Relaxed structures: Fe4Pt3Ni9

One point defect at a time was put into Fe4Pt3Ni9: Fe vacancy (next to 8 Ni and 4 Pt); Pt vacancy (site 1 of 2). The perfect cell has 32 atoms. Its lattice was held, and the atoms relaxed.

Fe4Pt3Ni9 (Cmmm), spin-polarized, relaxed in r2SCAN:
{"group": "Cmmm", "cell": {"a": 7.245, "b": 14.531, "c": 3.623}, "sites": [["Fe", "4e", 0.25, 0.25, 0], ["Fe", "4g", 0.2498, 0, 0], ["Ni", "2d", 0, 0, 0.5], ["Ni", "4i", 0, 0.3708, 0], ["Ni", "4j", 0, 0.2526, 0.5], ["Ni", "8q", 0.2456, 0.3714, 0.5], ["Pt", "2c", 0, 0.5, 0.5], ["Pt", "4i", 0, 0.1258, 0]]}

Fe4Pt3Ni9 (Cmmm), spin-polarized, relaxed in PBEsol:
{"group": "Cmmm", "cell": {"a": 7.209, "b": 14.397, "c": 3.589}, "sites": [["Fe", "4e", 0.25, 0.25, 0], ["Fe", "4g", 0.25, 0, 0], ["Ni", "2d", 0, 0, 0.5], ["Ni", "4i", 0, 0.371, 0], ["Ni", "4j", 0, 0.2527, 0.5], ["Ni", "8q", 0.2459, 0.3718, 0.5], ["Pt", "2c", 0, 0.5, 0.5], ["Pt", "4i", 0, 0.1259, 0]]}

A neutral Fe vacancy (next to 8 Ni and 4 Pt) in Fe4Pt3Ni9 (Cmmm), 32-atom cell, spin-polarized, relaxed in r2SCAN:
{"group": "Amm2", "cell": {"a": 7.246, "b": 14.531, "c": 7.245}, "sites": [["Fe", "2a", 0, 0, 0.7513], ["Fe", "2b", 0.5, 0, 0.2509], ["Fe", "2b", 0.5, 0, 0.7406], ["Fe", "4d", 0, 0.2478, 0.7534], ["Fe", "4e", 0.5, 0.2486, 0.2502], ["Ni", "4c", 0.2493, 0, 0.0008], ["Ni", "4d", 0, 0.1297, 0.4995], ["Ni", "4e", 0.5, 0.1291, 0.5003], ["Ni", "8f", 0.2498, 0.1288, 0.2542], ["Ni", "8f", 0.25, 0.1277, 0.7458], ["Ni", "8f", 0.2505, 0.2475, 0.5008], ["Pt", "4c", 0.243, 0, 0.4934], ["Pt", "4d", 0, 0.124, 0.0059], ["Pt", "4e", 0.5, 0.1251, 0.9986]]}

A neutral Fe vacancy (next to 8 Ni and 4 Pt) in Fe4Pt3Ni9 (Cmmm), 32-atom cell, spin-polarized, relaxed in PBEsol:
{"group": "Amm2", "cell": {"a": 7.179, "b": 14.397, "c": 7.209}, "sites": [["Fe", "2a", 0, 0, 0.2486], ["Fe", "2b", 0.5, 0, 0.2594], ["Fe", "2b", 0.5, 0, 0.749], ["Fe", "4d", 0, 0.2479, 0.2465], ["Fe", "4e", 0.5, 0.2487, 0.7498], ["Ni", "4c", 0.2499, 0, 0.9998], ["Ni", "4d", 0, 0.1299, 0.4999], ["Ni", "4e", 0.5, 0.1285, 0.4999], ["Ni", "8f", 0.2495, 0.1272, 0.254], ["Ni", "8f", 0.2504, 0.2474, 0.499], ["Ni", "8f", 0.2508, 0.1291, 0.7459], ["Pt", "4c", 0.2422, 0, 0.5072], ["Pt", "4d", 0, 0.124, 0.9941], ["Pt", "4e", 0.5, 0.1252, 0.0015]]}

A neutral Pt vacancy (site 1 of 2) in Fe4Pt3Ni9 (Cmmm), 32-atom cell, spin-polarized, relaxed in r2SCAN:
{"group": "Cmmm", "cell": {"a": 7.245, "b": 14.531, "c": 7.246}, "sites": [["Fe", "8m", 0.25, 0.25, 0.2485], ["Fe", "8o", 0.2343, 0.5, 0.2677], ["Ni", "2a", 0, 0, 0], ["Ni", "2d", 0, 0, 0.5], ["Ni", "4i", 0, 0.2518, 0], ["Ni", "4j", 0, 0.2536, 0.5], ["Ni", "8n", 0, 0.3714, 0.252], ["Ni", "8p", 0.2461, 0.3726, 0], ["Ni", "8q", 0.2423, 0.3732, 0.5], ["Pt", "2b", 0, 0.5, 0], ["Pt", "8n", 0, 0.1241, 0.2509]]}

A neutral Pt vacancy (site 1 of 2) in Fe4Pt3Ni9 (Cmmm), 32-atom cell, spin-polarized, relaxed in PBEsol:
{"group": "Cmmm", "cell": {"a": 7.209, "b": 14.397, "c": 7.179}, "sites": [["Fe", "8m", 0.25, 0.25, 0.2487], ["Fe", "8o", 0.2347, 0.5, 0.2674], ["Ni", "2a", 0, 0, 0], ["Ni", "2d", 0, 0, 0.5], ["Ni", "4i", 0, 0.2524, 0], ["Ni", "4j", 0, 0.2536, 0.5], ["Ni", "8n", 0, 0.3723, 0.253], ["Ni", "8p", 0.2462, 0.3728, 0], ["Ni", "8q", 0.242, 0.3737, 0.5], ["Pt", "2b", 0, 0.5, 0], ["Pt", "8n", 0, 0.1244, 0.2509]]}
